Relaxed structures: NbMoSe2Te2

One point defect at a time was put into NbMoSe2Te2: Nb vacancy; Mo-on-Te antisite. The perfect cell has 24 atoms. Its lattice was held, and the atoms relaxed.

A neutral Nb vacancy in NbMoSe2Te2 (P-6m2), 24-atom cell, relaxed in r2SCAN+rVV10 (VASP):
{"group": "P-6m2", "cell": {"a": 7.007, "c": 13.478}, "sites": [["Mo", "1c", "1/3", "2/3", 0], ["Mo", "3j", 0.3333, 0.1666, 0], ["Nb", "3k", 0.5082, 0.0165, 0.5], ["Se", "2h", "1/3", "2/3", 0.3812], ["Se", "6n", 0.346, 0.173, 0.3762], ["Te", "2g", 0, 0, 0.1345], ["Te", "6n", 0.0005, 0.5002, 0.1345]]}

A neutral Mo-on-Te antisite in NbMoSe2Te2 (P-6m2), 24-atom cell, relaxed in r2SCAN+rVV10 (VASP):
{"group": "P3m1", "cell": {"a": 7.007, "c": 13.478}, "sites": [["Mo", "1a", 0, 0, 0.1291], ["Mo", "1b", "1/3", "2/3", 0.0055], ["Mo", "3d", 0.3087, 0.1544, 0.0086], ["Nb", "1a", 0, 0, 0.4975], ["Nb", "3d", 0.5048, 0.0097, 0.4952], ["Se", "1b", "1/3", "2/3", 0.3759], ["Se", "1b", "1/3", "2/3", 0.6146], ["Se", "3d", 0.3284, 0.1642, 0.3718], ["Se", "3d", 0.3328, 0.1664, 0.6189], ["Te", "1a", 0, 0, 0.8586], ["Te", "3d", 0.0004, 0.5002, 0.8709], ["Te", "3d", 0.0027, 0.5013, 0.1409]]}

A neutral Mo-on-Te antisite in NbMoSe2Te2 (P-6m2), 24-atom cell, relaxed in rev-vdW-DF2 (Quantum ESPRESSO):
{"group": "P3m1", "cell": {"a": 7.004, "c": 13.306}, "sites": [["Mo", "1a", 0, 0, 0.132], ["Mo", "1b", "1/3", "2/3", 0.0042], ["Mo", "3d", 0.3063, 0.1531, 0.0082], ["Nb", "1a", 0, 0, 0.4982], ["Nb", "3d", 0.5009, 0.0017, 0.4961], ["Se", "1b", "1/3", "2/3", 0.3721], ["Se", "1b", "1/3", "2/3", 0.6202], ["Se", "3d", 0.3294, 0.1647, 0.3707], ["Se", "3d", 0.3343, 0.1672, 0.6212], ["Te", "1a", 0, 0, 0.8534], ["Te", "3d", 0.0031, 0.5015, 0.1434], ["Te", "3d", 0.5003, 0.0006, 0.8671]]}
